Relaxed structures: TaNb3P4

A uniaxial stress strained TaNb3P4 along [100]. Positive strain is tensile. Indices refer to the conventional cell of the ordered crystal (C2). On the tetragonal axes of the simpler crystal in which Nb and Ta aren't told apart, [100] is of the type <110>. The atoms and the rest of the lattice relaxed, so that the only stress is the imposed one.

TaNb3P4 (C2), relaxed in WC (SIESTA):
{"group": "C2", "cell": {"a": 4.706, "b": 11.309, "c": 4.708, "beta": 90.09}, "sites": [["Nb", "2b", 0, 0.0002, 0.5], ["Nb", "4c", 0.2491, 0.2498, 0.75], ["P", "2a", 0, 0.9177, 0], ["P", "2b", 0, 0.4177, 0.5], ["P", "4c", 0.2488, 0.6673, 0.7504], ["Ta", "2a", 0, 0.4996, 0]]}

TaNb3P4 (C2), +0.75% uniaxial strain along [100], relaxed in r2SCAN (VASP):
{"group": "C2", "cell": {"a": 4.751, "b": 11.383, "c": 4.717, "beta": 90.09}, "sites": [["Nb", "2b", 0, 0.0004, 0.5], ["Nb", "4c", 0.2491, 0.25, 0.7502], ["P", "2a", 0, 0.9175, 0], ["P", "2b", 0, 0.4175, 0.5], ["P", "4c", 0.2489, 0.6671, 0.7503], ["Ta", "2a", 0, 0.4998, 0]]}

TaNb3P4 (C2), +0.75% uniaxial strain along [100], relaxed in PBEsol (VASP):
{"group": "C2", "cell": {"a": 4.726, "b": 11.237, "c": 4.693, "beta": 90.11}, "sites": [["Nb", "2b", 0, 0, 0.5], ["Nb", "4c", 0.2492, 0.2497, 0.7502], ["P", "2a", 0, 0.9177, 0], ["P", "2b", 0, 0.4177, 0.5], ["P", "4c", 0.2492, 0.6676, 0.75], ["Ta", "2a", 0, 0.4995, 0]]}

TaNb3P4 (C2), +0.75% uniaxial strain along [100], relaxed in WC (SIESTA):
{"group": "C2", "cell": {"a": 4.739, "b": 11.273, "c": 4.708, "beta": 90.09}, "sites": [["Nb", "2b", 0, 0.0001, 0.5], ["Nb", "4c", 0.2491, 0.2497, 0.75], ["P", "2a", 0, 0.9178, 0], ["P", "2b", 0, 0.4179, 0.5], ["P", "4c", 0.2488, 0.6674, 0.7504], ["Ta", "2a", 0, 0.4994, 0]]}

TaNb3P4 (C2), +1.5% uniaxial strain along [100], relaxed in r2SCAN (VASP):
{"group": "C2", "cell": {"a": 4.786, "b": 11.35, "c": 4.715, "beta": 90.09}, "sites": [["Nb", "2b", 0, 0.0003, 0.5], ["Nb", "4c", 0.2491, 0.2499, 0.7501], ["P", "2a", 0, 0.9176, 0], ["P", "2b", 0, 0.4176, 0.5], ["P", "4c", 0.2488, 0.6672, 0.7503], ["Ta", "2a", 0, 0.4997, 0]]}

TaNb3P4 (C2), +1.5% uniaxial strain along [100], relaxed in PBEsol (VASP):
{"group": "C2", "cell": {"a": 4.761, "b": 11.202, "c": 4.693, "beta": 90.11}, "sites": [["Nb", "2b", 0, 0.9999, 0.5], ["Nb", "4c", 0.2492, 0.2496, 0.7502], ["P", "2a", 0, 0.9178, 0], ["P", "2b", 0, 0.4178, 0.5], ["P", "4c", 0.2492, 0.6677, 0.75], ["Ta", "2a", 0, 0.4993, 0]]}

TaNb3P4 (C2), +1.5% uniaxial strain along [100], relaxed in WC (SIESTA):
{"group": "C2", "cell": {"a": 4.775, "b": 11.238, "c": 4.707, "beta": 90.09}, "sites": [["Nb", "2b", 0, 0.9999, 0.5], ["Nb", "4c", 0.249, 0.2496, 0.75], ["P", "2a", 0, 0.918, 0], ["P", "2b", 0, 0.418, 0.5], ["P", "4c", 0.2488, 0.6676, 0.7504], ["Ta", "2a", 0, 0.4993, 0]]}

TaNb3P4 (C2), +2.25% uniaxial strain along [100], relaxed in r2SCAN (VASP):
{"group": "C2", "cell": {"a": 4.822, "b": 11.319, "c": 4.714, "beta": 90.09}, "sites": [["Nb", "2b", 0, 0.0002, 0.5], ["Nb", "4c", 0.2491, 0.2499, 0.7501], ["P", "2a", 0, 0.9177, 0], ["P", "2b", 0, 0.4177, 0.5], ["P", "4c", 0.2488, 0.6673, 0.7503], ["Ta", "2a", 0, 0.4996, 0]]}

TaNb3P4 (C2), +2.25% uniaxial strain along [100], relaxed in PBEsol (VASP):
{"group": "C2", "cell": {"a": 4.796, "b": 11.169, "c": 4.693, "beta": 90.11}, "sites": [["Nb", "2b", 0, 0.9997, 0.5], ["Nb", "4c", 0.2492, 0.2495, 0.7502], ["P", "2a", 0, 0.918, 0], ["P", "2b", 0, 0.418, 0.5], ["P", "4c", 0.2491, 0.6679, 0.75], ["Ta", "2a", 0, 0.4992, 0]]}

TaNb3P4 (C2), +2.25% uniaxial strain along [100], relaxed in WC (SIESTA):
{"group": "C2", "cell": {"a": 4.81, "b": 11.205, "c": 4.707, "beta": 90.09}, "sites": [["Nb", "2b", 0, 0.9998, 0.5], ["Nb", "4c", 0.249, 0.2495, 0.75], ["P", "2a", 0, 0.9181, 0], ["P", "2b", 0, 0.4182, 0.5], ["P", "4c", 0.2487, 0.6677, 0.7504], ["Ta", "2a", 0, 0.4991, 0]]}

TaNb3P4 (C2), +2.25% uniaxial strain along [100], other dimensions held, relaxed in r2SCAN (VASP):
{"group": "C2", "cell": {"a": 4.822, "b": 11.418, "c": 4.717, "beta": 90.1}, "sites": [["Nb", "2b", 0, 0.0004, 0.5], ["Nb", "4c", 0.2491, 0.25, 0.7501], ["P", "2a", 0, 0.9175, 0], ["P", "2b", 0, 0.4176, 0.5], ["P", "4c", 0.2488, 0.6671, 0.7503], ["Ta", "2a", 0, 0.4998, 0]]}

TaNb3P4 (C2), +2.25% uniaxial strain along [100], other dimensions held, relaxed in PBEsol (VASP):
{"group": "C2", "cell": {"a": 4.796, "b": 11.274, "c": 4.693, "beta": 90.12}, "sites": [["Nb", "2b", 0, 0, 0.5], ["Nb", "4c", 0.2492, 0.2497, 0.7502], ["P", "2a", 0, 0.9177, 0], ["P", "2b", 0, 0.4177, 0.5], ["P", "4c", 0.2491, 0.6676, 0.75], ["Ta", "2a", 0, 0.4995, 0]]}

TaNb3P4 (C2), +2.25% uniaxial strain along [100], other dimensions held, relaxed in WC (SIESTA):
{"group": "C2", "cell": {"a": 4.81, "b": 11.316, "c": 4.706, "beta": 90.1}, "sites": [["Nb", "2b", 0, 0.0001, 0.5], ["Nb", "4c", 0.249, 0.2497, 0.75], ["P", "2a", 0, 0.9178, 0], ["P", "2b", 0, 0.4179, 0.5], ["P", "4c", 0.2487, 0.6674, 0.7504], ["Ta", "2a", 0, 0.4994, 0]]}
